Rb2Pd3CrO6 (R-3m)

The starting structure is that of KPd2O3 (R-3m), with the Pd on one of its sites replaced by Cr, and K replaced by Rb.

VASP relaxed the atoms and the lattice in PBE+U, with PBE PAW potentials (O, Cr_pv, Rb_sv, Pd), a 520 eV cutoff, Gaussian smearing of 0.05 eV, U = 3.7 eV on Cr d and 5×5×5 k-points along the computed cell's own vectors. r2SCAN was run once at that geometry, with no U, from the same starting spins. Its potential for Cr has the 3p shell in the core. The spins are collinear and spin–orbit coupling is left out, so no moment has an orbital part. An atom's moment is the part within a sphere round it, so the atoms' moments needn't add up to the cell's. In a test, such moments on V to Ni lay typically 0.2 to 0.4 μB from measured ordered moments. In a test, a search of spin orders like the one below ended with antiparallel spins for three in four known antiferromagnets, and with parallel ones for seven in eight ferromagnets.

Computing times, on virtual CPUs of a shared server
Method | k-points | Work | Runs | Total CPU time
PBE+U (VASP) | 5×5×5 | 1 cell of 12 atoms, relaxed | 7 | 9.5 h
r2SCAN (VASP) | 5×5×5 | 1 cell of 12 atoms, fixed geometry | 1 | 23 min
A total includes any relaxation, mostly from another method's geometry, and further runs for band edges, spin states, other properties or references, whose cells and meshes can differ.

In a metal, r2SCAN tends to overstate moments. The PBE+U formation energy is against the pure elements, each relaxed by the same method but with no U on Cr. It includes the fitted corrections of Wang et al. (2021) that the Materials Project uses: −0.687 eV for each O and −1.999 eV for each Cr. In a test on known compounds, such values lay typically 0.05 eV per atom from measured enthalpies, and over 0.18 in one case of ten. It doesn't show whether the crystal is stable against other compounds.

The crystal is trigonal (R-3m). Its 12-atom cell in extended XYZ format, in Å:
12
Lattice="3.0435 1.7572 6.6099 -3.0435 1.7572 6.6099 0 -3.5144 6.6099" pbc="T T T"
O -1.53 -0.883 14.255
O 0 1.767 14.255
O 1.53 -0.883 14.255
O 1.53 0.883 5.575
O 0 -1.767 5.575
O -1.53 0.883 5.575
Cr 0 0 0
Rb 0 0 16.438
Rb 0 0 3.392
Pd 1.522 -0.879 6.61
Pd -1.522 -0.879 6.61
Pd 0 1.757 6.61

Spin moments in μB, in the same order of atoms:
PBE+U: −0.04 −0.04 −0.04 −0.04 −0.04 −0.04 2.93 0.00 0.00 −0.25 −0.25 −0.25
r2SCAN: −0.03 −0.03 −0.03 −0.03 −0.03 −0.03 2.77 0.00 0.00 −0.22 −0.22 −0.22

Property | Method and value
Net spin moment of the 12-atom cell | PBE+U gives 2.00 μB, r2SCAN gives 2.00 μB
Formation energy | PBE+U gives −1.465 eV/atom
Volume | PBE+U gives 17.68 Å³ per atom

In PBE+U the state given has parallel spins, and no gap or one of under 0.1 eV. Its spins started with sizes of 4 μB on Cr. The crystal was first relaxed from a start with parallel spins, and two other patterns of signs were then tried at that geometry. The first state is the one given. The nearest other had antiparallel spins that cancel, and lay within 1 meV per atom of Cr of it, above or below. So small a difference leaves the true order open. The relaxation kept the symmetry of the atoms and their starting spins. Any distortions of under 0.02 Å were then averaged out.